Relaxed structures: Cd2As3I

Biaxial strain was applied to Cd2As3I in the (001) plane. Positive strain is tensile. The atoms and the rest of the lattice relaxed, so that the only stress is the imposed one.

Cd2As3I (C2/c), +1.5% biaxial strain in the (001) plane, relaxed in PBEsol:
{"group": "C2/c", "cell": {"a": 8.534, "b": 9.711, "c": 7.873, "beta": 100.94}, "sites": [["As", "4e", 0, 0.2894, 0.75], ["As", "8f", 0.1245, 0.4538, 0.9711], ["Cd", "8f", 0.2436, 0.3526, 0.2916], ["I", "4e", 0, 0.1281, 0.25]]}

Cd2As3I (C2/c), +3% biaxial strain in the (001) plane, relaxed in PBEsol:
{"group": "C2/c", "cell": {"a": 8.66, "b": 9.855, "c": 7.801, "beta": 101.19}, "sites": [["As", "4e", 0, 0.29, 0.75], ["As", "8f", 0.123, 0.4552, 0.9705], ["Cd", "8f", 0.2433, 0.3509, 0.2901], ["I", "4e", 0, 0.1305, 0.25]]}

Cd2As3I (C2/c), +4.5% biaxial strain in the (001) plane, relaxed in PBEsol:
{"group": "C2/c", "cell": {"a": 8.786, "b": 9.998, "c": 7.736, "beta": 101.7}, "sites": [["As", "4e", 0, 0.2091, 0.25], ["As", "8f", 0.1217, 0.0432, 0.4704], ["Cd", "8f", 0.2431, 0.151, 0.7891], ["I", "4e", 0, 0.367, 0.75]]}

Cd2As3I (C2/c), +4.5% biaxial strain in the (001) plane, other dimensions held, relaxed in PBEsol:
{"group": "C2/c", "cell": {"a": 8.787, "b": 9.998, "c": 7.97, "beta": 101.35}, "sites": [["As", "4e", 0, 0.2909, 0.75], ["As", "8f", 0.1208, 0.4567, 0.9663], ["Cd", "8f", 0.2398, 0.3513, 0.2799], ["I", "4e", 0, 0.1344, 0.25]]}
